Relaxed structures: MgCdSn2O6

The amount of In in MgCdSn2O6 was varied, by putting it in place of one Sn atom (site 2 of 2) in cells of 40 and 20 atoms. In each cell the atoms and the lattice relaxed.

In substituting for Sn (site 2 of 2) in MgCdSn2O6 (R3), 12.5% In, spin-polarized, relaxed in PBEsol (VASP):
{"group": "R3", "cell": {"a": 10.814, "c": 14.403}, "sites": [["Cd", "3a", 0, 0, 0.6292], ["Cd", "9b", 0.0001, 0.5002, 0.6326], ["In", "3a", 0, 0, 0.141], ["Mg", "3a", 0, 0, 0.3531], ["Mg", "9b", 0.0017, 0.502, 0.3574], ["O", "9b", 0.0002, 0.8456, 0.7561], ["O", "9b", 0.0018, 0.3442, 0.7568], ["O", "9b", 0.013, 0.7003, 0.5828], ["O", "9b", 0.0143, 0.2005, 0.5831], ["O", "9b", 0.0148, 0.8251, 0.0865], ["O", "9b", 0.0183, 0.1551, 0.2507], ["O", "9b", 0.1707, 0.6787, 0.0905], ["O", "9b", 0.1803, 0.0339, 0.9166], ["Sn", "3a", 0, 0, 0.8476], ["Sn", "9b", 0.0006, 0.5009, 0.1485], ["Sn", "9b", 0.0009, 0.4995, 0.8481]]}

In substituting for Sn (site 2 of 2) in MgCdSn2O6 (R3), 25% In, spin-polarized, relaxed in PBEsol (VASP):
20
Lattice="-5.4124 0 0 -2.7062 -4.6873 0 -2.7062 -1.5624 9.6098" pbc="T T T"
Cd -2.706 -1.562 0.536
O -4.459 -4.384 1.163
O -6.98 -3.321 1.163
O -4.798 -1.669 1.163
Sn -8.119 -4.687 2.167
In -5.412 -3.125 2.745
O -6.491 -4.784 3.529
O -3.436 -3.229 3.529
O -6.311 -1.361 3.529
Mg -2.706 -1.562 4.467
Cd -8.119 -4.687 5.259
O -4.788 -4.814 6.025
O -7.187 -2.821 6.025
O -4.262 -1.74 6.025
Sn -5.412 -3.125 7.014
Sn -2.706 -1.562 7.486
O -6.263 -4.571 8.319
O -3.735 -3.138 8.319
O -6.239 -1.665 8.319
Mg -8.119 -4.687 9.315
